Relaxed structures: KNa2POS3

Hydrostatic pressure was applied to KNa2POS3. The atoms and the lattice relaxed at each pressure.

KNa2POS3 (Cm), relaxed in PBEsol (our DFT code):
{"group": "Cm", "cell": {"a": 7.646, "b": 9.505, "c": 5.762, "beta": 123.98}, "sites": [["K", "2a", 0.4832, 0.5, 0.9839], ["Na", "4b", 0.4644, 0.217, 0.517], ["O", "2a", 0.0356, 0.5, 0.7337], ["P", "2a", 0.0131, 0.5, 0.9832], ["S", "2a", 0.3042, 0.5, 0.3561], ["S", "4b", 0.3527, 0.1777, 0.9683]]}

KNa2POS3 (Cm), relaxed in HSE06 (our DFT code):
{"group": "Cm", "cell": {"a": 7.847, "b": 9.561, "c": 5.8, "beta": 124.63}, "sites": [["K", "2a", 0.4855, 0.5, 0.9894], ["Na", "4b", 0.4692, 0.2173, 0.5195], ["O", "2a", 0.0268, 0.5, 0.7306], ["P", "2a", 0.0105, 0.5, 0.9807], ["S", "2a", 0.2985, 0.5, 0.3503], ["S", "4b", 0.3554, 0.1757, 0.9688]]}

KNa2POS3 (Cm), relaxed in LDA (CP2K):
{"group": "Cm", "cell": {"a": 7.381, "b": 9.444, "c": 5.748, "beta": 126.32}, "sites": [["K", "2a", 0.4847, 0.5, 0.9707], ["Na", "4b", 0.4368, 0.2169, 0.5112], ["O", "2a", 0.0277, 0.5, 0.7246], ["P", "2a", 0.0211, 0.5, 0.9871], ["S", "2a", 0.339, 0.5, 0.3619], ["S", "4b", 0.3621, 0.18, 0.9804]]}

KNa2POS3 (Cm), at 0.5 GPa, relaxed in r2SCAN (our DFT code):
{"group": "Cm", "cell": {"a": 7.692, "b": 9.535, "c": 5.717, "beta": 124.73}, "sites": [["K", "2a", 0.4916, 0.5, 0.9965], ["Na", "4b", 0.4603, 0.2183, 0.5178], ["O", "2a", 0.0313, 0.5, 0.7274], ["P", "2a", 0.0129, 0.5, 0.9803], ["S", "2a", 0.3052, 0.5, 0.3581], ["S", "4b", 0.3543, 0.1772, 0.9648]]}

KNa2POS3 (Cm), at 0.5 GPa, relaxed in PBEsol (our DFT code):
{"group": "Cm", "cell": {"a": 7.579, "b": 9.486, "c": 5.733, "beta": 124.4}, "sites": [["K", "2a", 0.4863, 0.5, 0.9862], ["Na", "4b", 0.4592, 0.2177, 0.5159], ["O", "2a", 0.0345, 0.5, 0.7304], ["P", "2a", 0.0142, 0.5, 0.983], ["S", "2a", 0.31, 0.5, 0.3588], ["S", "4b", 0.3535, 0.1783, 0.9686]]}

KNa2POS3 (Cm), at 0.5 GPa, relaxed in HSE06 (our DFT code):
{"group": "Cm", "cell": {"a": 7.778, "b": 9.534, "c": 5.766, "beta": 124.89}, "sites": [["K", "2a", 0.4888, 0.5, 0.9925], ["Na", "4b", 0.4653, 0.2181, 0.5186], ["O", "2a", 0.0263, 0.5, 0.7277], ["P", "2a", 0.0112, 0.5, 0.9804], ["S", "2a", 0.3026, 0.5, 0.3528], ["S", "4b", 0.3555, 0.1764, 0.9685]]}

KNa2POS3 (Cm), at 1 GPa, relaxed in r2SCAN (our DFT code):
{"group": "Cm", "cell": {"a": 7.64, "b": 9.52, "c": 5.691, "beta": 125.21}, "sites": [["K", "2a", 0.4953, 0.5, 0.9999], ["Na", "4b", 0.4555, 0.2191, 0.5168], ["O", "2a", 0.0291, 0.5, 0.7232], ["P", "2a", 0.0137, 0.5, 0.9798], ["S", "2a", 0.3106, 0.5, 0.3604], ["S", "4b", 0.3553, 0.1779, 0.9653]]}

KNa2POS3 (Cm), at 1 GPa, relaxed in PBEsol (our DFT code):
{"group": "Cm", "cell": {"a": 7.513, "b": 9.49, "c": 5.718, "beta": 125.27}, "sites": [["K", "2a", 0.4897, 0.5, 0.9869], ["Na", "4b", 0.4506, 0.2186, 0.5146], ["O", "2a", 0.0306, 0.5, 0.725], ["P", "2a", 0.0161, 0.5, 0.9829], ["S", "2a", 0.3202, 0.5, 0.3614], ["S", "4b", 0.3563, 0.1789, 0.9711]]}

KNa2POS3 (Cm), at 1 GPa, relaxed in HSE06 (our DFT code):
{"group": "Cm", "cell": {"a": 7.714, "b": 9.512, "c": 5.735, "beta": 125.15}, "sites": [["K", "2a", 0.4917, 0.5, 0.9952], ["Na", "4b", 0.4614, 0.2187, 0.5176], ["O", "2a", 0.0257, 0.5, 0.7251], ["P", "2a", 0.0119, 0.5, 0.9801], ["S", "2a", 0.3068, 0.5, 0.3553], ["S", "4b", 0.3557, 0.177, 0.9684]]}

KNa2POS3 (Cm), at 1.5 GPa, relaxed in r2SCAN (our DFT code):
{"group": "Cm", "cell": {"a": 7.591, "b": 9.52, "c": 5.674, "beta": 125.93}, "sites": [["K", "2a", 0.4991, 0.5, 0.0023], ["Na", "4b", 0.4491, 0.22, 0.5155], ["O", "2a", 0.0251, 0.5, 0.7178], ["P", "2a", 0.0147, 0.5, 0.9793], ["S", "2a", 0.3181, 0.5, 0.3626], ["S", "4b", 0.3576, 0.1785, 0.9673]]}

KNa2POS3 (Cm), at 1.5 GPa, relaxed in PBEsol (our DFT code) (doubtful: it relaxed to a cell whose proportions differ from the given one's by over 8%):
{"group": "Cm", "cell": {"a": 7.305, "b": 9.533, "c": 5.714, "beta": 127.72}, "sites": [["K", "2a", 0.4578, 0.5, 0.932], ["Na", "4b", 0.1055, 0.2201, 0.501], ["O", "2a", 0.2061, 0, 0.7101], ["P", "2a", 0.459, 0, 0.9951], ["S", "2a", 0.4728, 0, 0.3626], ["S", "4b", 0.1252, 0.32, 0.0129]]}

KNa2POS3 (Cm), at 1.5 GPa, relaxed in HSE06 (our DFT code):
{"group": "Cm", "cell": {"a": 7.662, "b": 9.501, "c": 5.708, "beta": 125.62}, "sites": [["K", "2a", 0.4953, 0.5, 0.9983], ["Na", "4b", 0.4563, 0.2195, 0.5167], ["O", "2a", 0.0238, 0.5, 0.7211], ["P", "2a", 0.0128, 0.5, 0.9797], ["S", "2a", 0.3122, 0.5, 0.3578], ["S", "4b", 0.3569, 0.1776, 0.9687]]}
